Relaxed structures: Tl2PtBr5Cl

In Tl2PtBr5Cl, every Cl atom was replaced by F or I. Each began in the structure of Tl2PtBr5Cl, and the atoms and the lattice relaxed within its symmetry.

Tl2PtBr5Cl (I4mm), relaxed in r2SCAN (our DFT code):
{"group": "I4mm", "cell": {"a": 7.287, "c": 10.183}, "sites": [["Br", "2a", 0, 0, 0.76], ["Br", "8c", 0.2406, 0.2406, 0.0016], ["Cl", "2a", 0, 0, 0.2327], ["Pt", "2a", 0, 0, 0.0021], ["Tl", "4b", 0, 0.5, 0.2494]]}

Tl2PtBr5Cl (I4mm), relaxed in PBEsol (our DFT code):
{"group": "I4mm", "cell": {"a": 7.161, "c": 9.975}, "sites": [["Br", "2a", 0, 0, 0.7569], ["Br", "8c", 0.243, 0.243, 0.0017], ["Cl", "2a", 0, 0, 0.2359], ["Pt", "2a", 0, 0, 0.0023], ["Tl", "4b", 0, 0.5, 0.2491]]}

Tl2PtBr5Cl (I4mm), relaxed in LDA (VASP):
{"group": "I4mm", "cell": {"a": 7.015, "c": 9.744}, "sites": [["Br", "2a", 0, 0, 0.7527], ["Br", "8c", 0.2467, 0.2467, 0.0011], ["Cl", "2a", 0, 0, 0.2403], ["Pt", "2a", 0, 0, 0.0023], ["Tl", "4b", 0, 0.5, 0.2501]]}

Tl2PtBr5Cl (I4mm), relaxed in SCAN+rVV10 (VASP):
{"group": "I4mm", "cell": {"a": 7.178, "c": 10.009}, "sites": [["Br", "2a", 0, 0, 0.7577], ["Br", "8c", 0.2426, 0.2426, 0.0011], ["Cl", "2a", 0, 0, 0.2354], ["Pt", "2a", 0, 0, 0.0021], ["Tl", "4b", 0, 0.5, 0.2501]]}

Tl2PtBr5F (I4mm), unstable to distortion according to a learned potential, relaxed in PBEsol (our DFT code):
{"group": "I4mm", "cell": {"a": 7.189, "c": 9.669}, "sites": [["Br", "2a", 0, 0, 0.7544], ["Br", "8c", 0.2415, 0.2415, 0.0074], ["F", "2a", 0, 0, 0.2104], ["Pt", "2a", 0, 0, 0.0046], ["Tl", "4b", 0, 0.5, 0.2505]]}

Tl2PtBr5F (I4mm), unstable to distortion according to a learned potential, relaxed in LDA (VASP):
{"group": "I4mm", "cell": {"a": 7.043, "c": 9.39}, "sites": [["Br", "2a", 0, 0, 0.749], ["Br", "8c", 0.2451, 0.2451, 0.0064], ["F", "2a", 0, 0, 0.2164], ["Pt", "2a", 0, 0, 0.0045], ["Tl", "4b", 0, 0.5, 0.2522]]}

Tl2PtIBr5 (I4mm), relaxed in PBEsol (our DFT code):
{"group": "I4mm", "cell": {"a": 7.205, "c": 10.557}, "sites": [["Br", "2a", 0, 0, 0.2442], ["Br", "8c", 0.2419, 0.2419, 0.0075], ["I", "2a", 0, 0, 0.7598], ["Pt", "2a", 0, 0, 0.008], ["Tl", "4b", 0, 0.5, 0.2291]]}

Tl2PtIBr5 (I4mm), relaxed in LDA (VASP):
{"group": "I4mm", "cell": {"a": 7.058, "c": 10.25}, "sites": [["Br", "2a", 0, 0, 0.2455], ["Br", "8c", 0.2454, 0.2454, 0.0015], ["I", "2a", 0, 0, 0.7499], ["Pt", "2a", 0, 0, 0.0033], ["Tl", "4b", 0, 0.5, 0.2477]]}

Tl2PtIBr5 (I4mm), relaxed in SCAN+rVV10 (VASP):
{"group": "I4mm", "cell": {"a": 7.245, "c": 10.483}, "sites": [["Br", "2a", 0, 0, 0.243], ["Br", "8c", 0.2406, 0.2406, 0.0029], ["I", "2a", 0, 0, 0.7554], ["Pt", "2a", 0, 0, 0.0038], ["Tl", "4b", 0, 0.5, 0.243]]}
